Relaxed structures: HfZrSi4C6

In HfZrSi4C6, every Zr atom was replaced by Ti, V, Nb or Ta. Each began in the structure of HfZrSi4C6, and the atoms and the lattice relaxed within its symmetry.

HfZrSi4C6 (Cm), relaxed in r2SCAN (VASP):
{"group": "Cm", "cell": {"a": 5.578, "b": 9.891, "c": 5.577, "beta": 109.76}, "sites": [["C", "2a", 0.4703, 0, 0.5261], ["C", "2a", 0.4737, 0.5, 0.0296], ["C", "4b", 0.0106, 0.3158, 0.9887], ["C", "4b", 0.0131, 0.1866, 0.4879], ["Hf", "2a", 0.3767, 0, 0.1232], ["Si", "4b", 0.3759, 0.3284, 0.1241], ["Si", "4b", 0.3763, 0.1711, 0.6238], ["Zr", "2a", 0.3775, 0.5, 0.6222]]}

HfZrSi4C6 (Cm), relaxed in SG4 (VASP):
{"group": "Cm", "cell": {"a": 5.535, "b": 9.899, "c": 5.533, "beta": 109.49}, "sites": [["C", "2a", 0.0271, 0, 0.9706], ["C", "2a", 0.0295, 0.5, 0.4731], ["C", "4b", 0.4874, 0.3136, 0.5118], ["C", "4b", 0.4894, 0.1845, 0.0111], ["Hf", "2a", 0.122, 0.5, 0.8781], ["Si", "4b", 0.1238, 0.3289, 0.3759], ["Si", "4b", 0.1243, 0.1715, 0.8758], ["Zr", "2a", 0.1216, 0, 0.3789]]}

HfTiSi4C6 (Cm), relaxed in PBEsol (VASP):
{"group": "Cm", "cell": {"a": 5.519, "b": 9.727, "c": 5.503, "beta": 109.91}, "sites": [["C", "2a", 0.0118, 0.5, 0.4703], ["C", "2a", 0.0304, 0, 0.9915], ["C", "4b", 0.4868, 0.1845, 0.0085], ["C", "4b", 0.4946, 0.3239, 0.5068], ["Hf", "2a", 0.1221, 0.5, 0.88], ["Si", "4b", 0.1241, 0.1687, 0.8766], ["Si", "4b", 0.1243, 0.3288, 0.374], ["Ti", "2a", 0.1263, 0, 0.3765]]}

HfVSi4C6 (Cm), spin-polarized, relaxed in PBEsol (VASP):
{"group": "Cm", "cell": {"a": 5.519, "b": 9.613, "c": 5.491, "beta": 110.4}, "sites": [["C", "2a", 0.0014, 0.5, 0.4658], ["C", "2a", 0.0366, 0, 0.0034], ["C", "4b", 0.4855, 0.1845, 0.0074], ["C", "4b", 0.4959, 0.3292, 0.505], ["Hf", "2a", 0.1238, 0.5, 0.8804], ["Si", "4b", 0.1237, 0.3282, 0.3721], ["Si", "4b", 0.1249, 0.1679, 0.8773], ["V", "2a", 0.1283, 0, 0.3768]]}

HfNbSi4C6 (Cm), relaxed in PBEsol (VASP):
{"group": "Cm", "cell": {"a": 5.544, "b": 9.774, "c": 5.535, "beta": 110.22}, "sites": [["C", "2a", 0.0147, 0.5, 0.4678], ["C", "2a", 0.0331, 0, 0.9869], ["C", "4b", 0.487, 0.185, 0.0092], ["C", "4b", 0.4927, 0.3203, 0.5088], ["Hf", "2a", 0.1212, 0.5, 0.8806], ["Nb", "2a", 0.1225, 0, 0.3796], ["Si", "4b", 0.1238, 0.3291, 0.3718], ["Si", "4b", 0.1257, 0.1702, 0.8777]]}

HfTaSi4C6 (Cm), relaxed in PBEsol (VASP):
{"group": "Cm", "cell": {"a": 5.543, "b": 9.765, "c": 5.534, "beta": 109.97}, "sites": [["C", "2a", 0.014, 0.5, 0.4686], ["C", "2a", 0.032, 0, 0.9874], ["C", "4b", 0.4867, 0.1853, 0.0094], ["C", "4b", 0.4937, 0.3209, 0.5085], ["Hf", "2a", 0.1207, 0.5, 0.8807], ["Si", "4b", 0.1242, 0.3294, 0.3715], ["Si", "4b", 0.1258, 0.1701, 0.8779], ["Ta", "2a", 0.1227, 0, 0.3786]]}

HfTaSi4C6 (Cm), relaxed in SG4 (VASP):
{"group": "Cm", "cell": {"a": 5.522, "b": 9.755, "c": 5.513, "beta": 109.79}, "sites": [["C", "2a", 0.0147, 0.5, 0.4678], ["C", "2a", 0.0328, 0, 0.987], ["C", "4b", 0.4863, 0.1858, 0.0095], ["C", "4b", 0.4936, 0.3205, 0.5086], ["Hf", "2a", 0.1202, 0.5, 0.8814], ["Si", "4b", 0.1243, 0.3294, 0.3714], ["Si", "4b", 0.1258, 0.1701, 0.8778], ["Ta", "2a", 0.1223, 0, 0.3792]]}
